Relaxed structures: WMo3S5Se3

Shear strain was applied to WMo3S5Se3 between [010] and [001]. The strain is the decrease of the right angle between them, in hundredths of a radian. Indices refer to the conventional cell of the ordered crystal (Pm). Only the atoms relaxed in the strained cells.

WMo3S5Se3 (Pm), +2.25% shear strain between [010] and [001], relaxed in PBE+D3(BJ):
12
Lattice="-0.0006 -0.0493 5.5292 3.1982 0.036 0 0.1394 12.4043 0.0001" pbc="T T T"
S 0.055 1.541 0.931
Mo 3.297 9.374 0.912
Se 3.22 4.841 0.965
S 1.713 7.803 1.809
S 1.682 10.911 1.825
W 1.638 3.083 1.872
Mo 1.699 9.339 3.647
Se 1.655 1.342 3.702
S 1.623 4.602 3.719
Mo 0.039 3.046 4.629
Se 0.117 7.593 4.562
S 3.284 10.873 4.604

WMo3S5Se3 (Pm), +4.5% shear strain between [010] and [001], relaxed in PBE+D3(BJ):
12
Lattice="-0.0011 -0.0493 5.5292 3.1982 0.072 0 0.2788 12.4043 0.0001" pbc="T T T"
S 0.113 1.543 0.906
Se 3.245 4.877 0.941
Mo 3.392 9.408 0.936
W 1.681 3.102 1.848
S 1.824 7.819 1.834
S 1.761 10.926 1.848
Se 1.714 1.363 3.678
S 1.65 4.621 3.695
Mo 1.797 9.356 3.671
Mo 0.081 3.048 4.605
Se 0.232 7.593 4.585
S 3.367 10.906 4.628

WMo3S5Se3 (Pm), +6.75% shear strain between [010] and [001], relaxed in PBE+D3(BJ):
12
Lattice="-0.0017 -0.0493 5.5292 3.1982 0.108 0 0.4182 12.4043 0.0001" pbc="T T T"
S 0.178 1.548 0.868
Se 3.274 4.913 0.905
Mo 3.482 9.439 0.973
W 1.729 3.123 1.811
S 1.929 7.835 1.872
S 1.833 10.939 1.885
Se 1.781 1.386 3.641
S 1.682 4.641 3.657
Mo 1.887 9.372 3.708
Mo 0.129 3.052 4.568
Se 0.342 7.593 4.621
S 3.442 10.938 4.667
